Relaxed structures: TaSe2

In TaSe2, one Se atom in 16 was replaced by C, O or Sn. All runs used one cell of 24 atoms, in which the atoms and the lattice relaxed.

C substituting for Se in TaSe2 (P63/mmc), 1 in 16, relaxed in r2SCAN+D3(BJ) (our DFT code):
{"group": "P3m1", "cell": {"a": 6.892, "c": 12.965}, "sites": [["C", "1a", 0, 0, 0.7189], ["Se", "1a", 0, 0, 0.878], ["Se", "1c", "2/3", "1/3", 0.1127], ["Se", "1c", "2/3", "1/3", 0.3788], ["Se", "3d", 0.0002, 0.5001, 0.8751], ["Se", "3d", 0.1677, 0.3355, 0.1196], ["Se", "3d", 0.1679, 0.3359, 0.3717], ["Se", "3d", 0.5012, 0.0025, 0.6164], ["Ta", "1a", 0, 0, 0.2461], ["Ta", "1c", "2/3", "1/3", 0.746], ["Ta", "3d", 0.1723, 0.3447, 0.7447], ["Ta", "3d", 0.5074, 0.0148, 0.2457]]}

C substituting for Se in TaSe2 (P63/mmc), 1 in 16, relaxed in rVV10 (our DFT code):
{"group": "P3m1", "cell": {"a": 6.981, "c": 13.058}, "sites": [["C", "1a", 0, 0, 0.7188], ["Se", "1a", 0, 0, 0.8802], ["Se", "1c", "2/3", "1/3", 0.1155], ["Se", "1c", "2/3", "1/3", 0.3766], ["Se", "3d", 0.0002, 0.5001, 0.8761], ["Se", "3d", 0.1667, 0.3334, 0.1167], ["Se", "3d", 0.167, 0.3339, 0.3755], ["Se", "3d", 0.5014, 0.0027, 0.614], ["Ta", "1a", 0, 0, 0.2467], ["Ta", "1c", "2/3", "1/3", 0.7454], ["Ta", "3d", 0.172, 0.3441, 0.7438], ["Ta", "3d", 0.5014, 0.0028, 0.2461]]}

C substituting for Se in TaSe2 (P63/mmc), 1 in 16, relaxed in BEEF-vdW (VASP):
{"group": "P3m1", "cell": {"a": 6.948, "c": 13.829}, "sites": [["C", "1a", 0, 0, 0.7213], ["Se", "1a", 0, 0, 0.8719], ["Se", "1c", "2/3", "1/3", 0.1221], ["Se", "1c", "2/3", "1/3", 0.369], ["Se", "3d", 0.0002, 0.5001, 0.8694], ["Se", "3d", 0.167, 0.334, 0.1245], ["Se", "3d", 0.1671, 0.3342, 0.3668], ["Se", "3d", 0.5013, 0.0026, 0.623], ["Ta", "1a", 0, 0, 0.2458], ["Ta", "1c", "2/3", "1/3", 0.7464], ["Ta", "3d", 0.1725, 0.345, 0.7451], ["Ta", "3d", 0.5026, 0.0053, 0.2456]]}

C substituting for Se in TaSe2 (P63/mmc), 1 in 16, relaxed in HSE06+D3(BJ) (our DFT code):
{"group": "P3m1", "cell": {"a": 6.795, "c": 12.458}, "sites": [["C", "1a", 0, 0, 0.7174], ["Se", "1a", 0, 0, 0.8818], ["Se", "1c", "2/3", "1/3", 0.1068], ["Se", "1c", "2/3", "1/3", 0.3847], ["Se", "3d", 0.0002, 0.5001, 0.8805], ["Se", "3d", 0.168, 0.336, 0.1147], ["Se", "3d", 0.1681, 0.3362, 0.3766], ["Se", "3d", 0.5015, 0.003, 0.6107], ["Ta", "1a", 0, 0, 0.2463], ["Ta", "1c", "2/3", "1/3", 0.746], ["Ta", "3d", 0.173, 0.3459, 0.7442], ["Ta", "3d", 0.5079, 0.0159, 0.2457]]}

O substituting for Se in TaSe2 (P63/mmc), 1 in 16, relaxed in r2SCAN+D3(BJ) (our DFT code):
{"group": "P3m1", "cell": {"a": 6.834, "c": 13.001}, "sites": [["O", "1a", 0, 0, 0.6694], ["Se", "1a", 0, 0, 0.8887], ["Se", "1c", "2/3", "1/3", 0.1259], ["Se", "1c", "2/3", "1/3", 0.3739], ["Se", "3d", 0.004, 0.502, 0.6181], ["Se", "3d", 0.005, 0.5025, 0.87], ["Se", "3d", 0.165, 0.33, 0.3797], ["Se", "3d", 0.1657, 0.3315, 0.1201], ["Ta", "1a", 0, 0, 0.2493], ["Ta", "1c", "2/3", "1/3", 0.7451], ["Ta", "3d", 0.0134, 0.5067, 0.25], ["Ta", "3d", 0.1536, 0.3071, 0.7446]]}

O substituting for Se in TaSe2 (P63/mmc), 1 in 16, relaxed in rVV10 (our DFT code):
{"group": "P3m1", "cell": {"a": 6.925, "c": 13.09}, "sites": [["O", "1a", 0, 0, 0.6696], ["Se", "1a", 0, 0, 0.8905], ["Se", "1c", "2/3", "1/3", 0.1197], ["Se", "1c", "2/3", "1/3", 0.3793], ["Se", "3d", 0.0035, 0.5017, 0.6165], ["Se", "3d", 0.005, 0.5025, 0.872], ["Se", "3d", 0.1662, 0.3324, 0.3801], ["Se", "3d", 0.1669, 0.3339, 0.1193], ["Ta", "1a", 0, 0, 0.2492], ["Ta", "1c", "2/3", "1/3", 0.7453], ["Ta", "3d", 0.0014, 0.5007, 0.2498], ["Ta", "3d", 0.1541, 0.3083, 0.7445]]}

O substituting for Se in TaSe2 (P63/mmc), 1 in 16, relaxed in BEEF-vdW (VASP):
{"group": "P3m1", "cell": {"a": 6.894, "c": 13.868}, "sites": [["O", "1a", 0, 0, 0.6741], ["Se", "1a", 0, 0, 0.8816], ["Se", "1c", "2/3", "1/3", 0.1311], ["Se", "1c", "2/3", "1/3", 0.3692], ["Se", "3d", 0.0036, 0.5018, 0.624], ["Se", "3d", 0.0046, 0.5023, 0.8639], ["Se", "3d", 0.1656, 0.3312, 0.3733], ["Se", "3d", 0.1661, 0.3321, 0.1271], ["Ta", "1a", 0, 0, 0.2498], ["Ta", "1c", "2/3", "1/3", 0.7448], ["Ta", "3d", 0.0092, 0.5046, 0.2503], ["Ta", "3d", 0.1546, 0.3091, 0.7446]]}

O substituting for Se in TaSe2 (P63/mmc), 1 in 16, relaxed in HSE06+D3(BJ) (our DFT code):
{"group": "P3m1", "cell": {"a": 6.738, "c": 12.459}, "sites": [["O", "1a", 0, 0, 0.6646], ["Se", "1a", 0, 0, 0.8934], ["Se", "1c", "2/3", "1/3", 0.1213], ["Se", "1c", "2/3", "1/3", 0.3783], ["Se", "3d", 0.0039, 0.502, 0.6129], ["Se", "3d", 0.0055, 0.5028, 0.8757], ["Se", "3d", 0.1644, 0.3287, 0.3857], ["Se", "3d", 0.1654, 0.3309, 0.114], ["Ta", "1a", 0, 0, 0.2492], ["Ta", "1c", "2/3", "1/3", 0.7455], ["Ta", "3d", 0.0152, 0.5076, 0.25], ["Ta", "3d", 0.1537, 0.3075, 0.7443]]}

Sn substituting for Se in TaSe2 (P63/mmc), 1 in 16, relaxed in r2SCAN+D3(BJ) (our DFT code):
{"group": "P3m1", "cell": {"a": 6.833, "c": 12.893}, "sites": [["Se", "1a", 0, 0, 0.8887], ["Se", "1c", "2/3", "1/3", 0.1186], ["Se", "1c", "2/3", "1/3", 0.3898], ["Se", "3d", 0.0073, 0.5037, 0.8791], ["Se", "3d", 0.1663, 0.3327, 0.3802], ["Se", "3d", 0.1692, 0.3385, 0.1265], ["Se", "3d", 0.5003, 0.0005, 0.6237], ["Sn", "1a", 0, 0, 0.5523], ["Ta", "1a", 0, 0, 0.2482], ["Ta", "1c", "2/3", "1/3", 0.7525], ["Ta", "3d", 0.1569, 0.3139, 0.7527], ["Ta", "3d", 0.5091, 0.0182, 0.2545]]}

Sn substituting for Se in TaSe2 (P63/mmc), 1 in 16, relaxed in rVV10 (our DFT code):
{"group": "P3m1", "cell": {"a": 6.927, "c": 13.227}, "sites": [["Se", "1a", 0, 0, 0.8919], ["Se", "1c", "2/3", "1/3", 0.1166], ["Se", "1c", "2/3", "1/3", 0.3845], ["Se", "3d", 0.0061, 0.503, 0.8818], ["Se", "3d", 0.1668, 0.3335, 0.3761], ["Se", "3d", 0.1686, 0.3372, 0.1228], ["Se", "3d", 0.5002, 0.0004, 0.6267], ["Sn", "1a", 0, 0, 0.561], ["Ta", "1a", 0, 0, 0.2462], ["Ta", "1c", "2/3", "1/3", 0.7551], ["Ta", "3d", 0.1575, 0.315, 0.7569], ["Ta", "3d", 0.5073, 0.0145, 0.2506]]}

Sn substituting for Se in TaSe2 (P63/mmc), 1 in 16, relaxed in BEEF-vdW (VASP):
{"group": "P3m1", "cell": {"a": 6.884, "c": 13.99}, "sites": [["Se", "1a", 0, 0, 0.8831], ["Se", "1c", "2/3", "1/3", 0.1244], ["Se", "1c", "2/3", "1/3", 0.3721], ["Se", "3d", 0.0051, 0.5025, 0.8763], ["Se", "3d", 0.1668, 0.3335, 0.368], ["Se", "3d", 0.1675, 0.3349, 0.1277], ["Se", "3d", 0.5008, 0.0016, 0.6348], ["Sn", "1a", 0, 0, 0.5749], ["Ta", "1a", 0, 0, 0.2472], ["Ta", "1c", "2/3", "1/3", 0.7561], ["Ta", "3d", 0.16, 0.32, 0.759], ["Ta", "3d", 0.504, 0.008, 0.2483]]}

Sn substituting for Se in TaSe2 (P63/mmc), 1 in 16, relaxed in HSE06+D3(BJ) (our DFT code):
{"group": "P3m1", "cell": {"a": 6.721, "c": 12.398}, "sites": [["Se", "1a", 0, 0, 0.8935], ["Se", "1c", "2/3", "1/3", 0.1119], ["Se", "1c", "2/3", "1/3", 0.3957], ["Se", "3d", 0.0076, 0.5038, 0.885], ["Se", "3d", 0.167, 0.3341, 0.3852], ["Se", "3d", 0.1694, 0.3388, 0.1209], ["Se", "3d", 0.5003, 0.0005, 0.6187], ["Sn", "1a", 0, 0, 0.5489], ["Ta", "1a", 0, 0, 0.2472], ["Ta", "1c", "2/3", "1/3", 0.7526], ["Ta", "3d", 0.158, 0.3159, 0.753], ["Ta", "3d", 0.5099, 0.0198, 0.254]]}
